Relaxed structures from a DFT study of interstitial P in As2Se3 (P21/c)

They can include metastable forms and reference structures, such as a clean host or a free molecule. Learned potentials proposed many of the starting structures, and made any amorphous part.

A periodic cell (As24PSe36, atomic moments summing to 0.6 μB), relaxed in r2SCAN+rVV10:
61
Lattice="0 9.9959 0 0.1042 0 12.0943 12.9675 0 0.0064" pbc="T T T"
As 12.408 6.429 0.09
As 3.9 6.688 0.129
As 8.081 6.806 0.146
P 0.567 8.306 0.901
Se 4.469 8.762 1.178
Se 8.554 8.885 1.199
Se 11.955 9.701 1.355
Se 2.02 1.955 1.494
Se 6.288 2.051 1.476
Se 10.47 2.393 1.466
Se 2.443 5.779 1.88
Se 6.605 5.889 1.879
Se 10.865 6.047 1.911
As 10.249 8.202 2.802
As 1.765 7.898 2.853
As 6.032 8.009 2.883
As 0.588 2.964 3.211
As 4.835 3.028 3.191
As 9.084 3.218 3.279
Se 4.279 0.895 4.189
Se 8.595 1.016 4.159
Se 12.982 0.909 4.355
Se 0.254 7.008 4.547
Se 4.643 6.982 4.617
Se 8.868 7.05 4.642
Se 2.126 3.793 4.877
Se 6.337 3.815 4.919
Se 10.772 3.878 4.877
As 2.781 1.741 5.924
As 7.062 1.753 5.906
As 11.407 1.818 5.938
As 1.693 8.181 6.169
As 6.058 8.224 6.184
As 10.313 8.248 6.191
Se 2.361 6.128 7.207
Se 6.742 6.181 7.233
Se 10.952 6.181 7.21
Se 4.19 2.964 7.525
Se 8.467 2.965 7.516
Se 12.8 3.021 7.563
Se 0.196 9.008 7.904
Se 4.518 9.026 7.899
Se 8.841 9.107 7.943
As 3.973 6.885 8.848
As 12.58 6.862 8.858
As 8.261 6.984 8.929
As 2.782 1.92 9.23
As 7.058 1.944 9.223
As 11.41 1.929 9.253
Se 2.198 4.037 10.238
Se 6.406 4.071 10.174
Se 10.809 4.063 10.18
Se 2.557 7.858 10.611
Se 11.269 7.853 10.65
Se 6.782 7.989 10.604
Se 13.054 1.141 10.867
Se 4.329 1.15 10.93
Se 8.613 1.265 10.951
As 9.168 3.406 11.86
As 0.723 3.171 11.977
As 4.955 3.224 11.95
